Li7Cu (Fm-3m)

Li7Cu was built from Pd7Cu (Fm-3m) by replacing Pd by Li.

Method
The geometry is from PBEsol (VASP, 520 eV cutoff) under symmetry constraints. Values from the machine-learned potential SevenNet-0 and BEEF-vdW (VASP) follow a separate relaxation.

Computing times, on virtual CPUs of a shared Intel Xeon server
Method | k-points | One run
PBEsol (VASP) | 8×8×8 | 62 s on 1 CPU
BEEF-vdW (VASP) | 8×8×8 | 1.8 min on 1 CPU
r2SCAN (VASP) | 8×8×8 | 4.7 min on 2 CPUs
HSE06 (VASP) | 6×6×6 | 2.5 min on 6 CPUs
RPA@PBEsol (VASP) | n/a | 75 min on 16 CPUs
SevenNet-0 | n/a | under 1 s on 1 CPU
One run is the wall time to compute the 8-atom cell from scratch, at fixed geometry with those k-points, plus any analysis of its bands, orbitals and charges, which differs between methods. HSE06 (VASP) takes its exact exchange from every second k-point along each axis. The RPA's time for a cell covers about twenty starts of its program, on the primitive cell and several k-meshes, which count as one run.

PBEsol: This metal's shear constants change too much with the k-mesh or smearing to give. BEEF-vdW is a GGA with nonlocal correlation for dispersion forces, fitted with surface chemistry in mind. The density of states is a broadened average over interpolated bands, and can be 20% or more from the value at the Fermi level itself.

Structure
The crystal is cubic (Fm-3m). Its primitive cell in extended XYZ format, in Å:
8
Lattice="0 4.0636 4.0636 4.0636 0 4.0636 4.0636 4.0636 0" pbc="T T T"
Cu 4.064 4.064 4.064
Li 0 0 0
Li 0 2.032 2.032
Li 2.032 4.064 2.032
Li 4.064 2.032 2.032
Li 2.032 0 2.032
Li 2.032 2.032 4.064
Li 2.032 2.032 0

Stability
At 0 K, SevenNet-0 finds almost no stiffness against one strain. In PBEsol it is unstable against its elements. The RPA's numerical error is about 5 meV per atom in a crystal with a clear gap and 15 in one without (40 in a magnetic metal), or at times three times that, so it doesn't resolve smaller differences. In RPA@PBEsol (VASP), at the PBEsol geometry and so with some strain energy, this crystal's formation energy from the elements is 0.042 eV/atom.

Properties
Method | Formation energy (eV/atom) | Volume per atom (Å³) | Bulk modulus (GPa) | Density of states at E_F (states/eV per atom)
PBEsol | 0.050 | 16.78 | 19 | 0.44
SevenNet-0 | 0.035 | 17.24 | n/a | n/a
BEEF-vdW | 0.002 | 17.13 | 23 | 0.44

It has no band gap in PBEsol. It has none in HSE06 either.